Relaxed structures: VGa3

In VGa3, one Ga atom in 27 (site 2 of 2) was replaced by Al, Sn or Hg. All runs used one cell of 36 atoms, in which the atoms and the lattice relaxed.

VGa3 (I4/mmm), relaxed in PBEsol:
{"group": "I4/mmm", "cell": {"a": 3.684, "c": 8.383}, "sites": [["Ga", "2b", 0, 0, 0.5], ["Ga", "4d", 0, 0.5, 0.25], ["V", "2a", 0, 0, 0]]}

VGa3 (I4/mmm), relaxed in r2SCAN+rVV10:
{"group": "I4/mmm", "cell": {"a": 3.687, "c": 8.38}, "sites": [["Ga", "2b", 0, 0, 0.5], ["Ga", "4d", 0, 0.5, 0.25], ["V", "2a", 0, 0, 0]]}

VGa3 (I4/mmm), relaxed in HSE06:
{"group": "I4/mmm", "cell": {"a": 3.702, "c": 8.409}, "sites": [["Ga", "2b", 0, 0, 0.5], ["Ga", "4d", 0, 0.5, 0.25], ["V", "2a", 0, 0, 0]]}

VGa3 (I4/mmm), relaxed in HISS:
{"group": "I4/mmm", "cell": {"a": 3.677, "c": 8.352}, "sites": [["Ga", "2b", 0, 0, 0.5], ["Ga", "4d", 0, 0.5, 0.25], ["V", "2a", 0, 0, 0]]}

Al substituting for Ga (site 2 of 2) in VGa3 (I4/mmm), 1 in 27, relaxed in r2SCAN:
{"group": "I-4m2", "cell": {"a": 11.098, "c": 8.405}, "sites": [["Al", "2b", 0, 0, 0.5], ["Ga", "2a", 0, 0, 0], ["Ga", "2c", 0, 0.5, 0.25], ["Ga", "8g", 0.1666, 0.1666, 0.5], ["Ga", "8g", 0.1667, 0.1667, 0], ["Ga", "8h", 0.1667, 0.3333, 0.75], ["Ga", "8i", 0, 0.1662, 0.252], ["Ga", "8i", 0, 0.3329, 0.0001], ["Ga", "8i", 0, 0.3337, 0.4998], ["V", "2d", 0, 0.5, 0.75], ["V", "8h", 0.1665, 0.3335, 0.25], ["V", "8i", 0, 0.1666, 0.7496]]}

Al substituting for Ga (site 2 of 2) in VGa3 (I4/mmm), 1 in 27, relaxed in PBEsol:
{"group": "I-4m2", "cell": {"a": 11.056, "c": 8.379}, "sites": [["Al", "2b", 0, 0, 0.5], ["Ga", "2a", 0, 0, 0], ["Ga", "2c", 0, 0.5, 0.25], ["Ga", "8g", 0.1667, 0.1667, 0], ["Ga", "8g", 0.1667, 0.1667, 0.5], ["Ga", "8h", 0.1667, 0.3333, 0.75], ["Ga", "8i", 0, 0.1662, 0.2515], ["Ga", "8i", 0, 0.333, 0.0001], ["Ga", "8i", 0, 0.3336, 0.4998], ["V", "2d", 0, 0.5, 0.75], ["V", "8h", 0.1665, 0.3335, 0.25], ["V", "8i", 0, 0.1666, 0.7497]]}

Al substituting for Ga (site 2 of 2) in VGa3 (I4/mmm), 1 in 27, relaxed in r2SCAN+rVV10:
{"group": "I-4m2", "cell": {"a": 11.064, "c": 8.375}, "sites": [["Al", "2b", 0, 0, 0.5], ["Ga", "2a", 0, 0, 0], ["Ga", "2c", 0, 0.5, 0.25], ["Ga", "8g", 0.1667, 0.1667, 0.5], ["Ga", "8g", 0.1667, 0.1667, 0], ["Ga", "8h", 0.1667, 0.3333, 0.75], ["Ga", "8i", 0, 0.1662, 0.2519], ["Ga", "8i", 0, 0.3329, 0.0001], ["Ga", "8i", 0, 0.3337, 0.4998], ["V", "2d", 0, 0.5, 0.75], ["V", "8h", 0.1665, 0.3335, 0.25], ["V", "8i", 0, 0.1666, 0.7497]]}

Al substituting for Ga (site 2 of 2) in VGa3 (I4/mmm), 1 in 27, relaxed in HSE06:
{"group": "I-4m2", "cell": {"a": 11.108, "c": 8.403}, "sites": [["Al", "2b", 0, 0, 0.5], ["Ga", "2a", 0, 0, 0], ["Ga", "2c", 0, 0.5, 0.25], ["Ga", "8g", 0.1665, 0.1665, 0.5], ["Ga", "8g", 0.1668, 0.1668, 0], ["Ga", "8h", 0.1667, 0.3333, 0.75], ["Ga", "8i", 0, 0.1662, 0.2513], ["Ga", "8i", 0, 0.333, 0], ["Ga", "8i", 0, 0.3335, 0.4997], ["V", "2d", 0, 0.5, 0.75], ["V", "8h", 0.1665, 0.3335, 0.25], ["V", "8i", 0, 0.1665, 0.7493]]}

Sn substituting for Ga (site 2 of 2) in VGa3 (I4/mmm), 1 in 27, relaxed in r2SCAN:
{"group": "I-4m2", "cell": {"a": 11.165, "c": 8.444}, "sites": [["Ga", "2a", 0, 0, 0], ["Ga", "2c", 0, 0.5, 0.25], ["Ga", "8g", 0.1652, 0.1652, 0], ["Ga", "8g", 0.1726, 0.1726, 0.5], ["Ga", "8h", 0.1662, 0.3338, 0.75], ["Ga", "8i", 0, 0.1701, 0.2415], ["Ga", "8i", 0, 0.3322, 0.4989], ["Ga", "8i", 0, 0.3352, 0.9983], ["Sn", "2b", 0, 0, 0.5], ["V", "2d", 0, 0.5, 0.75], ["V", "8h", 0.1668, 0.3332, 0.25], ["V", "8i", 0, 0.1671, 0.7516]]}

Sn substituting for Ga (site 2 of 2) in VGa3 (I4/mmm), 1 in 27, relaxed in PBEsol:
{"group": "I-4m2", "cell": {"a": 11.121, "c": 8.415}, "sites": [["Ga", "2a", 0, 0, 0], ["Ga", "2c", 0, 0.5, 0.25], ["Ga", "8g", 0.165, 0.165, 0], ["Ga", "8g", 0.1727, 0.1727, 0.5], ["Ga", "8h", 0.1662, 0.3338, 0.75], ["Ga", "8i", 0, 0.1701, 0.2423], ["Ga", "8i", 0, 0.3322, 0.499], ["Ga", "8i", 0, 0.3351, 0.9984], ["Sn", "2b", 0, 0, 0.5], ["V", "2d", 0, 0.5, 0.75], ["V", "8h", 0.1668, 0.3332, 0.25], ["V", "8i", 0, 0.1671, 0.7515]]}

Sn substituting for Ga (site 2 of 2) in VGa3 (I4/mmm), 1 in 27, relaxed in r2SCAN+rVV10:
{"group": "I-4m2", "cell": {"a": 11.129, "c": 8.412}, "sites": [["Ga", "2a", 0, 0, 0], ["Ga", "2c", 0, 0.5, 0.25], ["Ga", "8g", 0.1652, 0.1652, 0], ["Ga", "8g", 0.1725, 0.1725, 0.5], ["Ga", "8h", 0.1662, 0.3338, 0.75], ["Ga", "8i", 0, 0.1701, 0.2416], ["Ga", "8i", 0, 0.3322, 0.499], ["Ga", "8i", 0, 0.3352, 0.9984], ["Sn", "2b", 0, 0, 0.5], ["V", "2d", 0, 0.5, 0.75], ["V", "8h", 0.1668, 0.3332, 0.25], ["V", "8i", 0, 0.1671, 0.7515]]}

Sn substituting for Ga (site 2 of 2) in VGa3 (I4/mmm), 1 in 27, relaxed in HSE06:
{"group": "I-4m2", "cell": {"a": 11.175, "c": 8.434}, "sites": [["Ga", "2a", 0, 0, 0], ["Ga", "2c", 0, 0.5, 0.25], ["Ga", "8g", 0.1651, 0.1651, 0], ["Ga", "8g", 0.1724, 0.1724, 0.5], ["Ga", "8h", 0.1662, 0.3338, 0.75], ["Ga", "8i", 0, 0.1702, 0.2426], ["Ga", "8i", 0, 0.3323, 0.4992], ["Ga", "8i", 0, 0.335, 0.9985], ["Sn", "2b", 0, 0, 0.5], ["V", "2d", 0, 0.5, 0.75], ["V", "8h", 0.1668, 0.3332, 0.25], ["V", "8i", 0, 0.1669, 0.7513]]}

Hg substituting for Ga (site 2 of 2) in VGa3 (I4/mmm), 1 in 27, relaxed in r2SCAN:
{"group": "I-4m2", "cell": {"a": 11.127, "c": 8.483}, "sites": [["Ga", "2a", 0, 0, 0], ["Ga", "2c", 0, 0.5, 0.25], ["Ga", "8g", 0.1654, 0.1654, 0], ["Ga", "8g", 0.1704, 0.1704, 0.5], ["Ga", "8h", 0.1665, 0.3335, 0.75], ["Ga", "8i", 0, 0.1665, 0.2504], ["Ga", "8i", 0, 0.3327, 0.5002], ["Ga", "8i", 0, 0.3338, 0.0008], ["Hg", "2b", 0, 0, 0.5], ["V", "2d", 0, 0.5, 0.75], ["V", "8h", 0.1665, 0.3335, 0.25], ["V", "8i", 0, 0.171, 0.7573]]}

Hg substituting for Ga (site 2 of 2) in VGa3 (I4/mmm), 1 in 27, relaxed in PBEsol:
{"group": "I-4m2", "cell": {"a": 11.084, "c": 8.449}, "sites": [["Ga", "2a", 0, 0, 0], ["Ga", "2c", 0, 0.5, 0.25], ["Ga", "8g", 0.1654, 0.1654, 0], ["Ga", "8g", 0.1702, 0.1702, 0.5], ["Ga", "8h", 0.1665, 0.3335, 0.75], ["Ga", "8i", 0, 0.1664, 0.2506], ["Ga", "8i", 0, 0.3329, 0.5001], ["Ga", "8i", 0, 0.3337, 0.0009], ["Hg", "2b", 0, 0, 0.5], ["V", "2d", 0, 0.5, 0.75], ["V", "8h", 0.1665, 0.3335, 0.25], ["V", "8i", 0, 0.171, 0.7571]]}

Hg substituting for Ga (site 2 of 2) in VGa3 (I4/mmm), 1 in 27, relaxed in r2SCAN+rVV10:
{"group": "I-4m2", "cell": {"a": 11.091, "c": 8.449}, "sites": [["Ga", "2a", 0, 0, 0], ["Ga", "2c", 0, 0.5, 0.25], ["Ga", "8g", 0.1654, 0.1654, 0], ["Ga", "8g", 0.1703, 0.1703, 0.5], ["Ga", "8h", 0.1665, 0.3335, 0.75], ["Ga", "8i", 0, 0.1664, 0.2504], ["Ga", "8i", 0, 0.3327, 0.5002], ["Ga", "8i", 0, 0.3338, 0.0009], ["Hg", "2b", 0, 0, 0.5], ["V", "2d", 0, 0.5, 0.75], ["V", "8h", 0.1665, 0.3335, 0.25], ["V", "8i", 0, 0.171, 0.7571]]}

Hg substituting for Ga (site 2 of 2) in VGa3 (I4/mmm), 1 in 27, relaxed in HSE06:
{"group": "I-4m2", "cell": {"a": 11.133, "c": 8.483}, "sites": [["Ga", "2a", 0, 0, 0], ["Ga", "2c", 0, 0.5, 0.25], ["Ga", "8g", 0.1653, 0.1653, 0], ["Ga", "8g", 0.1702, 0.1702, 0.5], ["Ga", "8h", 0.1665, 0.3335, 0.75], ["Ga", "8i", 0, 0.1663, 0.2509], ["Ga", "8i", 0, 0.3327, 0.5003], ["Ga", "8i", 0, 0.3338, 0.0009], ["Hg", "2b", 0, 0, 0.5], ["V", "2d", 0, 0.5, 0.75], ["V", "8h", 0.1665, 0.3335, 0.25], ["V", "8i", 0, 0.1708, 0.7577]]}

Hg substituting for Ga (site 2 of 2) in VGa3 (I4/mmm), 1 in 27, relaxed in HISS:
{"group": "I-4m2", "cell": {"a": 11.055, "c": 8.432}, "sites": [["Ga", "2a", 0, 0, 0], ["Ga", "2c", 0, 0.5, 0.25], ["Ga", "8g", 0.1653, 0.1653, 0], ["Ga", "8g", 0.1704, 0.1704, 0.5], ["Ga", "8h", 0.1665, 0.3335, 0.75], ["Ga", "8i", 0, 0.1662, 0.2509], ["Ga", "8i", 0, 0.3326, 0.5003], ["Ga", "8i", 0, 0.3341, 0.0013], ["Hg", "2b", 0, 0, 0.5], ["V", "2d", 0, 0.5, 0.75], ["V", "8h", 0.1664, 0.3336, 0.25], ["V", "8i", 0, 0.171, 0.7578]]}
